Relaxed structures: Fe2PtCo

Films of Fe2PtCo with (110) faces were cut to different thicknesses. Each has the bulk's composition, and bare surfaces. Indices refer to the conventional cell of the ordered crystal (Pmmm). On the tetragonal axes of the simpler crystal in which Co and Pt aren't told apart, (110) is of the type {101}. The in-plane lattice was held at the bulk's, and all atoms relaxed.

The (110) surface of Fe2PtCo (Pmmm), 4.2 Å film, spin-polarized, relaxed in PBEsol (Quantum ESPRESSO):
8
Lattice="5.2411 0 0 0 4.3995 0 0 0 15.1151" pbc="T T F"
Fe 1.235 3.16 6.415
Fe 4.006 3.16 6.415
Pt 2.621 0.961 6.557
Co 0 0.961 6.721
Co 0 3.161 8.394
Pt 2.621 3.161 8.558
Fe 1.235 0.961 8.7
Fe 4.006 0.961 8.7

The (110) surface of Fe2PtCo (Pmmm), 6.3 Å film, spin-polarized, relaxed in PBEsol (Quantum ESPRESSO):
12
Lattice="5.2411 0 0 0 4.3995 0 0 0 17.2302" pbc="T T F"
Pt 2.621 1.066 6.497
Fe 1.223 3.261 6.452
Fe 4.018 3.261 6.452
Co 0 1.046 6.642
Fe 1.243 1.281 8.615
Fe 3.998 1.281 8.615
Co 0 3.481 8.615
Pt 2.621 3.481 8.615
Co 0 1.516 10.589
Pt 2.621 1.496 10.733
Fe 1.223 3.701 10.778
Fe 4.018 3.701 10.778

The (110) surface of Fe2PtCo (Pmmm), 8.5 Å film, spin-polarized, relaxed in PBEsol (Quantum ESPRESSO):
16
Lattice="5.2411 0 0 0 4.3995 0 0 0 19.3453" pbc="T T F"
Fe 1.225 3.534 6.394
Fe 4.016 3.534 6.394
Pt 2.621 1.325 6.563
Co 0 1.343 6.691
Co 0 3.493 8.491
Pt 2.621 3.483 8.516
Fe 1.224 1.3 8.707
Fe 4.017 1.3 8.707
Fe 1.224 4.103 10.638
Fe 4.017 4.103 10.638
Pt 2.621 1.92 10.829
Co 0 1.91 10.854
Co 0 4.06 12.654
Pt 2.621 4.078 12.782
Fe 1.225 1.869 12.952
Fe 4.016 1.869 12.952
